Relaxed structures: TiAu2

Films of TiAu2 with (001) faces were cut to different thicknesses. Each has the bulk's composition, and bare surfaces. The in-plane lattice was held at the bulk's, and all atoms relaxed.

TiAu2 (I4/mmm), spin-polarized, relaxed in PBE (SIESTA):
{"group": "I4/mmm", "cell": {"a": 3.442, "c": 8.747}, "sites": [["Au", "4e", 0, 0, 0.337], ["Ti", "2a", 0, 0, 0]]}

The (001) surface of TiAu2 (I4/mmm), 4.2 Å film, spin-polarized, relaxed in PBEsol (VASP):
3
Lattice="3.4133 0 0 0 3.4133 0 0 0 15.7909" pbc="T T F"
Au 0 0 6.488
Ti 1.707 1.707 7.895
Au 0 0 9.303

The (001) surface of TiAu2 (I4/mmm), 4.2 Å film, spin-polarized, relaxed in PBE (SIESTA) (doubtful):
3
Lattice="3.4424 0 0 0 3.4424 0 0 0 15.7909" pbc="T T F"
Au 0 0 6.393
Ti 1.721 1.721 7.895
Au 0 0 9.398

The (001) surface of TiAu2 (I4/mmm), 8.5 Å film, spin-polarized, relaxed in PBEsol (VASP):
6
Lattice="3.4133 0 0 0 3.4133 0 0 0 20.0195" pbc="T T F"
Au 0 0 6.501
Ti 1.707 1.707 7.85
Au 0 0 9.289
Au 1.707 1.707 10.73
Ti 0 0 12.169
Au 1.707 1.707 13.518

The (001) surface of TiAu2 (I4/mmm), 8.5 Å film, spin-polarized, relaxed in PBE (SIESTA) (doubtful):
6
Lattice="3.4424 0 0 0 3.4424 0 0 0 20.0195" pbc="T T F"
Au 0 0 6.31
Ti 1.721 1.721 7.751
Au 0 0 9.229
Au 1.721 1.721 10.791
Ti 0 0 12.269
Au 1.721 1.721 13.709

The (001) surface of TiAu2 (I4/mmm), 12.7 Å film, spin-polarized, relaxed in PBEsol (VASP):
9
Lattice="3.4133 0 0 0 3.4133 0 0 0 24.2482" pbc="T T F"
Au 0 0 6.504
Ti 1.707 1.707 7.846
Au 0 0 9.294
Au 1.707 1.707 10.731
Ti 0 0 12.124
Au 1.707 1.707 13.517
Au 0 0 14.954
Ti 1.707 1.707 16.402
Au 0 0 17.745

The (001) surface of TiAu2 (I4/mmm), 12.7 Å film, spin-polarized, relaxed in PBE (SIESTA) (doubtful):
9
Lattice="3.4424 0 0 0 3.4424 0 0 0 24.2482" pbc="T T F"
Au 0 0 6.241
Ti 1.721 1.721 7.685
Au 0 0 9.153
Au 1.721 1.721 10.694
Ti 0 0 12.124
Au 1.721 1.721 13.554
Au 0 0 15.096
Ti 1.721 1.721 16.564
Au 0 0 18.008

The (001) surface of TiAu2 (I4/mmm), 16.9 Å film, spin-polarized, relaxed in PBEsol (VASP):
12
Lattice="3.4133 0 0 0 3.4133 0 0 0 28.4768" pbc="T T F"
Au 0 0 6.505
Ti 1.707 1.707 7.846
Au 0 0 9.292
Au 1.707 1.707 10.729
Ti 0 0 12.119
Au 1.707 1.707 13.52
Au 0 0 14.957
Ti 1.707 1.707 16.357
Au 0 0 17.748
Au 1.707 1.707 19.184
Ti 0 0 20.631
Au 1.707 1.707 21.972

The (001) surface of TiAu2 (I4/mmm), 16.9 Å film, spin-polarized, relaxed in PBE (SIESTA) (doubtful):
12
Lattice="3.4424 0 0 0 3.4424 0 0 0 28.4768" pbc="T T F"
Au 0 0 6.172
Ti 1.721 1.721 7.614
Au 0 0 9.081
Au 1.721 1.721 10.62
Ti 0 0 12.049
Au 1.721 1.721 13.477
Au 0 0 15
Ti 1.721 1.721 16.428
Au 0 0 17.857
Au 1.721 1.721 19.396
Ti 0 0 20.863
Au 1.721 1.721 22.305
